Relaxed structures from a DFT study of Mg on Zn's site in ZnO (P63mc)

They can include metastable forms and reference structures, such as a clean host or a free molecule. Learned potentials proposed many of the starting structures, and made any amorphous part.

A periodic cell (MgO36Zn35), relaxed in r2SCAN:
72
Lattice="9.7064 0 0 4.8532 8.406 0 0 0 10.4233" pbc="T T T"
O 3.231 1.861 1.974
O 6.471 1.861 1.972
O 9.703 1.863 1.957
O 4.851 4.665 1.973
O 8.089 4.663 1.976
O 11.319 4.664 1.972
O 6.468 7.469 1.974
O 9.704 7.467 1.974
O 12.939 7.469 1.974
Zn 1.606 0.931 2.61
Zn 4.85 0.929 2.604
Zn 8.091 0.931 2.61
Zn 3.231 3.729 2.601
Zn 6.467 3.728 2.603
Zn 9.704 3.721 2.613
Zn 4.849 6.532 2.604
Zn 8.084 6.531 2.606
Zn 11.321 6.531 2.603
O 1.627 0.942 4.584
O 4.866 0.942 4.579
O 8.104 0.943 4.584
O 3.249 3.744 4.577
O 6.484 3.743 4.578
O 9.72 3.74 4.587
O 4.867 6.545 4.579
O 8.101 6.545 4.58
O 11.338 6.546 4.578
Zn 3.249 1.877 5.206
Zn 6.486 1.877 5.208
Zn 9.721 1.875 5.224
Zn 4.868 4.678 5.207
Zn 8.102 4.678 5.208
Zn 11.34 4.68 5.207
Zn 6.485 7.48 5.209
Zn 9.721 7.48 5.207
Zn 12.956 7.48 5.207
O 3.232 1.862 7.183
O 6.468 1.862 7.185
O 9.703 1.861 7.202
O 4.851 4.663 7.184
O 8.085 4.665 7.186
O 11.323 4.666 7.184
O 6.468 7.466 7.185
O 9.704 7.466 7.184
O 12.939 7.465 7.183
Zn 1.62 0.922 7.824
Zn 4.847 0.927 7.815
Zn 8.077 0.921 7.823
Zn 3.231 3.728 7.818
Zn 6.466 3.728 7.819
Zn 9.702 3.737 7.821
Zn 4.848 6.53 7.817
Zn 8.084 6.531 7.816
Zn 11.319 6.532 7.816
O 1.627 0.942 9.797
O 4.866 0.941 9.79
O 8.107 0.942 9.797
O 3.251 3.743 9.793
O 6.488 3.743 9.794
O 9.721 3.738 9.795
O 4.868 6.546 9.792
O 8.104 6.546 9.79
O 11.338 6.545 9.791
Zn 3.248 1.87 10.418
Zn 6.487 1.871 10.416
Mg 9.72 1.875 10.411
Zn 4.871 4.679 10.419
Zn 8.111 4.683 10.42
Zn 11.335 4.679 10.415
Zn 6.491 7.481 10.419
Zn 9.723 7.481 10.421
Zn 12.955 7.48 10.418

A periodic cell (MgO36Zn35, charge +2), relaxed in r2SCAN:
72
Lattice="9.7064 0 0 4.8532 8.406 0 0 0 10.4233" pbc="T T T"
O 1.368 1.087 0.099
Zn 3.238 1.963 0.144
Zn 6.398 7.432 0.138
O 10.237 1.546 1.342
O 4.886 4.649 1.946
O 8.132 4.611 1.943
O 11.387 4.637 1.95
O 6.539 1.859 1.95
O 9.754 7.439 1.955
O 12.997 7.427 1.95
O 3.331 1.851 2.093
O 6.532 7.393 2.088
Zn 7.934 0.769 2.644
Zn 4.928 0.879 2.62
Zn 3.298 3.735 2.63
Zn 6.484 3.728 2.592
Zn 9.766 3.937 2.641
Zn 4.882 6.48 2.627
Zn 8.168 6.488 2.618
Zn 11.362 6.508 2.574
Zn 1.788 0.83 2.739
O 11.34 6.535 4.542
O 4.903 0.909 4.583
O 8.123 0.933 4.553
O 3.264 3.746 4.591
O 6.486 3.739 4.559
O 9.724 3.715 4.556
O 4.863 6.522 4.587
O 8.142 6.527 4.583
O 1.621 0.94 4.685
Zn 3.328 1.891 5.181
Zn 6.486 1.889 5.202
Zn 9.678 1.889 5.241
Zn 4.882 4.666 5.246
Zn 8.084 4.671 5.206
Zn 11.365 4.684 5.199
Zn 6.5 7.394 5.177
Zn 12.957 7.437 5.203
Zn 9.748 7.462 5.244
O 3.218 1.892 7.182
O 6.411 1.888 7.163
O 4.834 4.675 7.21
O 8.029 4.71 7.166
O 11.325 4.687 7.157
O 6.436 7.474 7.18
O 9.687 7.48 7.211
O 12.926 7.451 7.16
O 9.643 1.904 7.313
Zn 1.594 0.947 7.378
Zn 9.676 3.868 7.749
Zn 4.817 0.936 7.831
Zn 7.96 0.88 7.754
Zn 6.445 3.739 7.824
Zn 3.217 3.755 7.825
Zn 4.825 6.531 7.827
Zn 11.304 6.541 7.823
Zn 8.06 6.565 7.826
O 7.931 0.922 9.726
O 9.639 3.884 9.722
O 4.724 0.966 9.806
O 3.189 3.741 9.796
O 6.443 3.753 9.797
O 4.831 6.577 9.798
O 8 6.64 9.8
O 11.288 6.562 9.79
Mg 9.442 2.024 10.008
Zn 6.362 1.885 10.398
Zn 4.815 4.692 10.401
Zn 11.289 4.698 10.396
Zn 8.019 4.764 10.392
Zn 9.674 7.492 10.404
Zn 12.904 7.492 10.398

A periodic cell (MgO70Zn69), relaxed in r2SCAN:
140
Lattice="9.7064 5.604 -5.2116 3.2355 11.208 5.2116 11.3242 -2.802 5.2116" pbc="T T T"
O 9.708 7.472 -3.255
O 8.092 4.673 -3.234
O 11.322 4.671 -3.235
Zn 6.475 3.739 -2.607
Zn 9.706 3.735 -2.603
Zn 8.098 6.541 -2.6
Zn 11.318 6.54 -2.604
O 1.601 0.937 -0.624
O 6.475 3.739 -0.628
O 9.711 3.739 -0.623
O 12.944 3.737 -0.624
O 16.177 3.736 -0.635
O 8.095 6.541 -0.622
O 11.327 6.54 -0.626
O 14.563 6.538 -0.633
O 9.71 9.34 -0.625
O 12.943 9.34 -0.635
O 11.326 12.142 -0.634
Zn 3.231 1.859 -0.008
Zn 6.474 1.871 -0.003
Zn 9.71 1.871 0.007
Zn 12.946 1.87 0.011
Zn 4.854 4.669 -0.005
Zn 8.092 4.672 0.008
Zn 11.329 4.673 0.01
Zn 14.565 4.672 0
Zn 17.798 4.662 -0.005
Zn 6.475 7.472 0.007
Zn 9.713 7.474 0.013
Zn 12.948 7.474 0
Zn 16.182 7.469 0.001
Zn 8.094 10.275 0.01
Zn 11.331 10.277 0.001
Zn 14.56 10.273 0.001
Zn 12.942 13.079 0
O 4.847 -0.936 1.974
O 3.231 1.865 1.973
O 6.467 1.865 1.975
O 9.7 1.865 1.983
O 12.94 1.868 1.987
O 16.179 1.868 1.978
O 1.616 4.666 1.974
O 4.851 4.668 1.974
O 8.082 4.667 1.983
O 11.321 4.668 1.986
O 14.563 4.671 1.978
O 17.801 4.668 1.977
O 6.465 7.467 1.982
O 9.704 7.47 1.988
O 12.945 7.474 1.978
O 16.181 7.472 1.98
O 19.415 7.467 1.978
O 8.086 10.272 1.986
O 11.327 10.276 1.979
O 14.562 10.275 1.98
O 17.794 10.271 1.981
O 9.709 13.078 1.978
O 12.945 13.076 1.98
O 16.175 13.075 1.981
Zn 4.849 0.932 2.598
Zn 8.081 0.929 2.606
Zn 11.318 0.937 2.61
Zn 14.561 0.934 2.606
Zn 3.234 3.732 2.597
Zn 6.463 3.731 2.606
Zn 9.699 3.732 2.606
Zn 12.945 3.739 2.606
Zn 16.182 3.736 2.604
Zn 4.846 6.532 2.605
Zn 8.082 6.534 2.606
Zn 11.328 6.539 2.606
Zn 14.563 6.538 2.605
Zn 17.797 6.533 2.609
Zn 21.033 6.529 2.609
Zn 6.465 9.335 2.606
Zn 9.709 9.341 2.605
Zn 12.944 9.341 2.608
Zn 16.177 9.338 2.614
Zn 19.411 9.333 2.609
Zn 8.092 12.143 2.605
Zn 11.326 12.144 2.606
Zn 14.559 12.14 2.615
Zn 17.792 12.138 2.609
Zn 16.172 14.943 2.608
O 9.718 -1.863 4.587
O 8.089 0.929 4.583
O 11.32 0.918 4.589
O 14.557 0.931 4.585
O 6.468 3.732 4.583
O 9.701 3.734 4.584
O 12.944 3.738 4.583
O 16.183 3.736 4.583
O 4.849 6.536 4.582
O 8.083 6.535 4.584
O 11.325 6.539 4.584
O 14.565 6.54 4.583
O 17.8 6.538 4.588
O 3.231 9.34 4.582
O 6.467 9.335 4.583
O 9.708 9.34 4.583
O 12.946 9.342 4.586
O 16.18 9.343 4.593
O 19.416 9.34 4.587
O 8.091 12.141 4.583
O 11.328 12.145 4.584
O 14.563 12.142 4.594
O 17.797 12.143 4.587
O 21.031 12.141 4.577
Mg 11.321 -0.935 5.206
Zn 9.708 1.867 5.209
Zn 12.934 1.868 5.205
Zn 8.083 4.667 5.213
Zn 11.321 4.669 5.208
Zn 14.565 4.671 5.208
Zn 6.465 7.468 5.213
Zn 9.703 7.469 5.207
Zn 12.946 7.473 5.208
Zn 16.183 7.473 5.218
Zn 4.853 10.274 5.207
Zn 8.086 10.271 5.207
Zn 11.327 10.276 5.208
Zn 14.561 10.274 5.228
Zn 17.801 10.276 5.222
Zn 21.036 10.276 5.212
Zn 19.418 13.078 5.212
Zn 22.644 13.08 5.207
O 11.32 4.663 7.186
O 14.556 4.667 7.186
O 9.702 7.468 7.186
O 12.937 7.468 7.186
O 16.173 7.468 7.193
O 11.319 10.271 7.186
O 14.554 10.27 7.207
O 17.794 10.273 7.197
Zn 12.94 3.73 7.81
Zn 11.32 6.531 7.81
Zn 14.553 6.533 7.816
Zn 9.701 9.337 7.809
Zn 12.927 9.33 7.821
Zn 16.178 9.333 7.821

A periodic cell (MgO36Zn35), relaxed in HSE06:
72
Lattice="9.7064 0 0 4.8532 8.406 0 0 0 10.4233" pbc="T T T"
O 3.235 1.863 1.976
O 6.474 1.863 1.975
O 9.707 1.865 1.958
O 4.855 4.667 1.975
O 8.093 4.666 1.977
O 11.323 4.666 1.974
O 6.472 7.472 1.976
O 9.707 7.47 1.975
O 12.943 7.472 1.975
Zn 1.61 0.933 2.607
Zn 4.853 0.931 2.602
Zn 8.095 0.933 2.607
Zn 3.234 3.732 2.598
Zn 6.471 3.731 2.6
Zn 9.707 3.723 2.609
Zn 4.853 6.534 2.602
Zn 8.087 6.534 2.602
Zn 11.325 6.534 2.599
O 1.624 0.94 4.584
O 4.862 0.94 4.58
O 8.1 0.94 4.585
O 3.245 3.741 4.577
O 6.481 3.74 4.579
O 9.716 3.738 4.586
O 4.863 6.542 4.579
O 8.098 6.543 4.58
O 11.334 6.543 4.578
Zn 3.245 1.875 5.208
Zn 6.482 1.874 5.21
Zn 9.717 1.873 5.224
Zn 4.865 4.675 5.209
Zn 8.099 4.676 5.209
Zn 11.337 4.677 5.208
Zn 6.481 7.478 5.21
Zn 9.718 7.478 5.207
Zn 12.953 7.478 5.207
O 3.236 1.865 7.185
O 6.471 1.864 7.188
O 9.706 1.863 7.204
O 4.854 4.665 7.187
O 8.088 4.667 7.187
O 11.327 4.668 7.186
O 6.471 7.468 7.186
O 9.707 7.468 7.185
O 12.943 7.467 7.185
Zn 1.623 0.924 7.821
Zn 4.851 0.928 7.812
Zn 8.08 0.923 7.82
Zn 3.234 3.731 7.816
Zn 6.47 3.731 7.817
Zn 9.706 3.74 7.817
Zn 4.852 6.532 7.814
Zn 8.087 6.533 7.812
Zn 11.323 6.534 7.813
O 1.624 0.94 9.797
O 4.862 0.938 9.79
O 8.103 0.94 9.797
O 3.247 3.74 9.794
O 6.485 3.74 9.795
O 9.717 3.735 9.794
O 4.865 6.543 9.792
O 8.1 6.544 9.789
O 11.334 6.543 9.79
Zn 3.245 1.868 10.42
Zn 6.483 1.868 10.418
Mg 9.717 1.873 10.412
Zn 4.867 4.677 10.421
Zn 8.108 4.681 10.421
Zn 11.331 4.677 10.416
Zn 6.487 7.479 10.419
Zn 9.719 7.479 10.422
Zn 12.951 7.478 10.419

A periodic cell (MgO36Zn35, charge +2), relaxed in HSE06:
72
Lattice="9.7064 0 0 4.8532 8.406 0 0 0 10.4233" pbc="T T T"
O 1.37 1.081 0.119
Zn 3.255 1.965 0.149
Zn 6.401 7.411 0.15
O 10.272 1.533 1.31
O 6.537 1.857 1.948
O 8.129 4.616 1.949
O 4.882 4.651 1.948
O 11.377 4.648 1.951
O 9.747 7.447 1.97
O 12.985 7.432 1.95
O 3.333 1.861 2.096
O 6.524 7.387 2.097
Zn 4.927 0.891 2.624
Zn 3.288 3.745 2.634
Zn 6.482 3.727 2.593
Zn 4.87 6.482 2.633
Zn 8.161 6.492 2.625
Zn 11.357 6.515 2.585
Zn 1.807 0.822 2.724
Zn 7.915 0.763 2.658
Zn 9.764 3.964 2.655
O 4.891 0.91 4.587
O 8.117 0.934 4.56
O 3.257 3.748 4.593
O 6.482 3.732 4.56
O 9.723 3.716 4.559
O 4.858 6.519 4.593
O 8.132 6.522 4.588
O 11.337 6.535 4.553
O 1.618 0.937 4.672
Zn 3.313 1.895 5.174
Zn 6.471 1.886 5.206
Zn 9.681 1.887 5.23
Zn 4.877 4.661 5.237
Zn 8.077 4.666 5.206
Zn 11.363 4.684 5.207
Zn 6.492 7.397 5.175
Zn 12.954 7.437 5.207
Zn 9.736 7.459 5.238
O 3.217 1.89 7.177
O 6.409 1.89 7.167
O 4.833 4.68 7.205
O 8.038 4.708 7.167
O 11.327 4.689 7.164
O 6.443 7.472 7.179
O 9.683 7.483 7.208
O 12.924 7.456 7.164
O 9.655 1.896 7.306
Zn 1.601 0.94 7.365
Zn 7.964 0.889 7.744
Zn 9.681 3.861 7.746
Zn 4.816 0.938 7.831
Zn 6.446 3.748 7.816
Zn 3.22 3.754 7.822
Zn 4.828 6.539 7.822
Zn 11.302 6.548 7.817
Zn 8.066 6.563 7.832
O 7.938 0.923 9.715
O 9.645 3.875 9.717
O 4.733 0.963 9.81
O 3.196 3.739 9.798
O 6.447 3.754 9.793
O 4.833 6.577 9.798
O 8.008 6.632 9.812
O 11.289 6.562 9.788
Mg 9.455 2.015 9.993
Zn 6.371 1.885 10.388
Zn 4.821 4.694 10.397
Zn 11.293 4.698 10.388
Zn 8.028 4.753 10.389
Zn 9.68 7.492 10.413
Zn 12.905 7.491 10.388

A periodic cell (MgO36Zn35, charge +2), relaxed in DD-RSH-CAM:
72
Lattice="9.7064 0 0 4.8532 8.406 0 0 0 10.4233" pbc="T T T"
O 1.377 1.077 0.134
Zn 3.265 1.968 0.154
Zn 6.403 7.4 0.155
O 10.288 1.526 1.299
O 6.529 1.86 1.951
O 8.124 4.622 1.952
O 4.876 4.654 1.953
O 11.369 4.659 1.954
O 12.973 7.435 1.954
O 9.736 7.453 1.976
O 3.331 1.868 2.101
O 6.517 7.386 2.101
Zn 4.923 0.899 2.623
Zn 6.479 3.73 2.594
Zn 3.28 3.753 2.632
Zn 4.86 6.486 2.633
Zn 8.152 6.492 2.624
Zn 11.348 6.521 2.586
Zn 1.819 0.815 2.712
Zn 7.902 0.763 2.66
Zn 9.759 3.978 2.659
O 4.889 0.912 4.585
O 8.109 0.932 4.56
O 6.48 3.732 4.565
O 9.721 3.723 4.56
O 3.254 3.754 4.592
O 4.85 6.519 4.592
O 8.129 6.521 4.585
O 11.333 6.537 4.556
O 1.618 0.936 4.67
Zn 3.311 1.9 5.166
Zn 6.467 1.885 5.212
Zn 9.675 1.889 5.211
Zn 4.874 4.662 5.237
Zn 8.074 4.669 5.211
Zn 11.36 4.687 5.213
Zn 6.485 7.394 5.166
Zn 12.949 7.438 5.214
Zn 9.73 7.461 5.239
O 3.221 1.891 7.166
O 6.416 1.887 7.173
O 4.835 4.679 7.207
O 8.044 4.704 7.173
O 11.325 4.688 7.171
O 6.444 7.468 7.167
O 9.681 7.485 7.212
O 12.924 7.459 7.171
Zn 1.606 0.938 7.329
O 9.662 1.893 7.281
Zn 7.978 0.896 7.747
Zn 9.683 3.848 7.749
Zn 4.816 0.942 7.829
Zn 6.447 3.748 7.815
Zn 3.221 3.753 7.82
Zn 4.83 6.541 7.82
Zn 11.301 6.549 7.816
Zn 8.063 6.562 7.83
O 7.963 0.932 9.718
O 9.65 3.847 9.72
O 4.743 0.964 9.813
O 3.198 3.739 9.8
O 6.449 3.753 9.795
O 4.835 6.574 9.8
O 8.012 6.622 9.815
O 11.29 6.561 9.79
Mg 9.478 2.001 10.006
Zn 6.386 1.883 10.387
Zn 4.825 4.691 10.398
Zn 8.038 4.74 10.388
Zn 11.294 4.696 10.388
Zn 9.678 7.492 10.415
Zn 12.908 7.491 10.388

A periodic cell (MgO36Zn35), relaxed in DD-RSH-CAM:
72
Lattice="9.7064 0 0 4.8532 8.406 0 0 0 10.4233" pbc="T T T"
O 9.711 1.868 1.948
O 3.239 1.868 1.976
O 6.476 1.867 1.976
O 4.858 4.67 1.974
O 8.094 4.67 1.975
O 11.328 4.669 1.977
O 6.476 7.472 1.976
O 9.711 7.472 1.975
O 12.947 7.473 1.977
Zn 1.615 0.936 2.601
Zn 4.857 0.934 2.602
Zn 8.098 0.937 2.601
Zn 3.24 3.736 2.6
Zn 6.475 3.735 2.6
Zn 9.71 3.728 2.602
Zn 4.857 6.537 2.602
Zn 8.092 6.537 2.603
Zn 11.328 6.537 2.602
O 1.621 0.937 4.582
O 4.859 0.936 4.583
O 8.098 0.937 4.582
O 3.241 3.737 4.582
O 6.478 3.737 4.582
O 9.713 3.735 4.583
O 4.859 6.54 4.583
O 8.095 6.539 4.584
O 11.331 6.539 4.583
Zn 3.241 1.87 5.206
Zn 6.479 1.87 5.206
Zn 9.713 1.87 5.217
Zn 4.86 4.672 5.205
Zn 8.096 4.671 5.206
Zn 11.331 4.672 5.207
Zn 6.478 7.475 5.207
Zn 9.713 7.474 5.206
Zn 12.949 7.475 5.207
O 3.239 1.867 7.187
O 6.475 1.868 7.188
O 9.711 1.868 7.199
O 4.858 4.67 7.187
O 8.094 4.67 7.187
O 11.328 4.669 7.189
O 6.476 7.472 7.188
O 9.71 7.472 7.187
O 12.946 7.472 7.188
Zn 1.625 0.931 7.821
Zn 4.856 0.933 7.812
Zn 8.088 0.931 7.82
Zn 3.24 3.735 7.815
Zn 6.475 3.735 7.815
Zn 9.71 3.739 7.82
Zn 4.857 6.537 7.814
Zn 8.092 6.537 7.814
Zn 11.327 6.537 7.813
O 1.607 0.947 9.802
O 4.86 0.936 9.794
O 8.111 0.944 9.802
O 3.24 3.736 9.795
O 6.479 3.736 9.795
O 9.715 3.718 9.802
O 4.86 6.542 9.796
O 8.095 6.538 9.795
O 11.331 6.539 9.795
Zn 3.24 1.866 10.417
Zn 6.481 1.866 10.417
Mg 9.711 1.869 10.412
Zn 4.861 4.672 10.417
Zn 8.102 4.67 10.417
Zn 11.326 4.671 10.417
Zn 6.481 7.48 10.417
Zn 9.714 7.474 10.419
Zn 12.947 7.478 10.418
